Relaxed structures: HfZrS4

A uniaxial stress strained HfZrS4 along [1-100]. Positive strain is tensile. The atoms and the rest of the lattice relaxed, so that the only stress is the imposed one.

HfZrS4 (P-3m1), -0.8% uniaxial strain along [1-100], relaxed in PBE+D3(BJ) (VASP):
{"group": "C2/m", "cell": {"a": 6.213, "b": 3.622, "c": 11.486, "beta": 90.16}, "sites": [["Hf", "2c", 0, 0, 0.5], ["S", "4i", 0.1665, 0.5, 0.1284], ["S", "4i", 0.1666, 0.5, 0.6264], ["Zr", "2a", 0, 0, 0]]}

HfZrS4 (P-3m1), -1.6% uniaxial strain along [1-100], relaxed in PBE+D3(BJ) (VASP):
{"group": "C2/m", "cell": {"a": 6.163, "b": 3.628, "c": 11.498, "beta": 90.34}, "sites": [["Hf", "2c", 0, 0, 0.5], ["S", "4i", 0.1664, 0.5, 0.1287], ["S", "4i", 0.1665, 0.5, 0.6267], ["Zr", "2a", 0, 0, 0]]}

HfZrS4 (P-3m1), -2.4% uniaxial strain along [1-100], relaxed in PBE+D3(BJ) (VASP):
{"group": "C2/m", "cell": {"a": 6.113, "b": 3.635, "c": 11.51, "beta": 90.54}, "sites": [["Hf", "2c", 0, 0, 0.5], ["S", "4i", 0.1664, 0.5, 0.1291], ["S", "4i", 0.1665, 0.5, 0.627], ["Zr", "2a", 0, 0, 0]]}

HfZrS4 (P-3m1), -2.4% uniaxial strain along [1-100], other dimensions held, relaxed in PBE+D3(BJ) (VASP):
{"group": "C2/m", "cell": {"a": 6.113, "b": 3.616, "c": 11.472, "beta": 90.0}, "sites": [["Hf", "2c", 0, 0, 0.5], ["S", "4i", 0.1646, 0.5, 0.8702], ["S", "4i", 0.1647, 0.5, 0.3723], ["Zr", "2a", 0, 0, 0]]}
